Relaxed structures: PbCdS2

Hydrostatic pressure was applied to PbCdS2. The atoms and the lattice relaxed at each pressure.

PbCdS2 (Cm), at 0.5 GPa, relaxed in r2SCAN+rVV10 (VASP):
{"group": "Cm", "cell": {"a": 11.721, "b": 3.912, "c": 4.084, "beta": 90.0}, "sites": [["Cd", "2a", 0.3589, 0.5, 0.2497], ["Pb", "2a", 0.1252, 0, 0.7501], ["S", "2a", 0.1436, 0.5, 0.2502], ["S", "2a", 0.3724, 0, 0.7501]]}

PbCdS2 (Cm), at 0.5 GPa, relaxed in rev-vdW-DF2 (VASP):
{"group": "Cm", "cell": {"a": 11.664, "b": 3.918, "c": 4.121, "beta": 90.02}, "sites": [["Cd", "2a", 0.3589, 0.5, 0.7493], ["Pb", "2a", 0.124, 0, 0.2501], ["S", "2a", 0.142, 0.5, 0.7503], ["S", "2a", 0.3751, 0, 0.2503]]}

PbCdS2 (Cm), at 1 GPa, relaxed in r2SCAN+rVV10 (VASP):
{"group": "Cm", "cell": {"a": 11.642, "b": 3.899, "c": 4.08, "beta": 90.0}, "sites": [["Cd", "2a", 0.3597, 0.5, 0.7501], ["Pb", "2a", 0.1243, 0, 0.2499], ["S", "2a", 0.1431, 0.5, 0.7499], ["S", "2a", 0.3729, 0, 0.25]]}

PbCdS2 (Cm), at 1 GPa, relaxed in rev-vdW-DF2 (VASP):
{"group": "Cm", "cell": {"a": 11.577, "b": 3.898, "c": 4.123, "beta": 90.0}, "sites": [["Cd", "2a", 0.3597, 0.5, 0.7498], ["Pb", "2a", 0.123, 0, 0.2501], ["S", "2a", 0.1412, 0.5, 0.7501], ["S", "2a", 0.3761, 0, 0.2501]]}

PbCdS2 (Cm), at 1.5 GPa, relaxed in r2SCAN+rVV10 (VASP):
{"group": "Cm", "cell": {"a": 11.571, "b": 3.887, "c": 4.077, "beta": 90.0}, "sites": [["Cd", "2a", 0.3604, 0.5, 0.7499], ["Pb", "2a", 0.1235, 0, 0.25], ["S", "2a", 0.1427, 0.5, 0.75], ["S", "2a", 0.3734, 0, 0.25]]}

PbCdS2 (Cm), at 1.5 GPa, relaxed in rev-vdW-DF2 (VASP):
{"group": "Cm", "cell": {"a": 11.501, "b": 3.881, "c": 4.123, "beta": 90.0}, "sites": [["Cd", "2a", 0.3604, 0.5, 0.2501], ["Pb", "2a", 0.1223, 0, 0.75], ["S", "2a", 0.1405, 0.5, 0.2499], ["S", "2a", 0.3768, 0, 0.75]]}
